Relaxed structures: Te2Se

Biaxial strain was applied to Te2Se in the (0001) plane. Positive strain is tensile. The atoms and the rest of the lattice relaxed, so that the only stress is the imposed one.

Te2Se (R3m), -2.4% biaxial strain in the (0001) plane, relaxed in HSE06+D3 (VASP):
{"group": "R3m", "cell": {"a": 3.939, "c": 19.914}, "sites": [["Se", "3a", 0, 0, 0.5101], ["Te", "3a", 0, 0, 0.0002], ["Te", "3a", 0, 0, 0.7619]]}

Te2Se (R3m), -2.4% biaxial strain in the (0001) plane, relaxed in rev-vdW-DF2 (VASP):
{"group": "R3m", "cell": {"a": 3.986, "c": 19.463}, "sites": [["Se", "3a", 0, 0, 0.5151], ["Te", "3a", 0, 0, 0.7618], ["Te", "3a", 0, 0, 0.9953]]}

Te2Se (R3m), -1.2% biaxial strain in the (0001) plane, relaxed in HSE06+D3 (VASP):
{"group": "R3m", "cell": {"a": 3.988, "c": 19.755}, "sites": [["Se", "3a", 0, 0, 0.5096], ["Te", "3a", 0, 0, 0.0006], ["Te", "3a", 0, 0, 0.762]]}

Te2Se (R3m), -1.2% biaxial strain in the (0001) plane, relaxed in rev-vdW-DF2 (VASP):
{"group": "R3m", "cell": {"a": 4.035, "c": 19.285}, "sites": [["Se", "3a", 0, 0, 0.4852], ["Te", "3a", 0, 0, 0.0045], ["Te", "3a", 0, 0, 0.2381]]}

Te2Se (R3m), +1.2% biaxial strain in the (0001) plane, relaxed in HSE06+D3 (VASP):
{"group": "R3m", "cell": {"a": 4.085, "c": 19.423}, "sites": [["Se", "3a", 0, 0, 0.4913], ["Te", "3a", 0, 0, 0.2378], ["Te", "3a", 0, 0, 0.9987]]}

Te2Se (R3m), +1.2% biaxial strain in the (0001) plane, relaxed in rev-vdW-DF2 (VASP):
{"group": "R3m", "cell": {"a": 4.133, "c": 18.871}, "sites": [["Se", "3a", 0, 0, 0.5144], ["Te", "3a", 0, 0, 0.7621], ["Te", "3a", 0, 0, 0.9958]]}

Te2Se (R3m), +2.4% biaxial strain in the (0001) plane, relaxed in HSE06+D3 (VASP):
{"group": "R3m", "cell": {"a": 4.133, "c": 19.195}, "sites": [["Se", "3a", 0, 0, 0.5085], ["Te", "3a", 0, 0, 0.0014], ["Te", "3a", 0, 0, 0.7623]]}

Te2Se (R3m), +2.4% biaxial strain in the (0001) plane, relaxed in rev-vdW-DF2 (VASP):
{"group": "R3m", "cell": {"a": 4.182, "c": 18.648}, "sites": [["Se", "3a", 0, 0, 0.5142], ["Te", "3a", 0, 0, 0.7621], ["Te", "3a", 0, 0, 0.9958]]}

Te2Se (R3m), +2.4% biaxial strain in the (0001) plane, other dimensions held, relaxed in HSE06+D3 (VASP):
{"group": "R3m", "cell": {"a": 4.133, "c": 19.605}, "sites": [["Se", "3a", 0, 0, 0.5068], ["Te", "3a", 0, 0, 0.0032], ["Te", "3a", 0, 0, 0.7623]]}

Te2Se (R3m), +2.4% biaxial strain in the (0001) plane, other dimensions held, relaxed in rev-vdW-DF2 (VASP):
{"group": "R3m", "cell": {"a": 4.182, "c": 19.084}, "sites": [["Se", "3a", 0, 0, 0.5123], ["Te", "3a", 0, 0, 0.7621], ["Te", "3a", 0, 0, 0.9978]]}
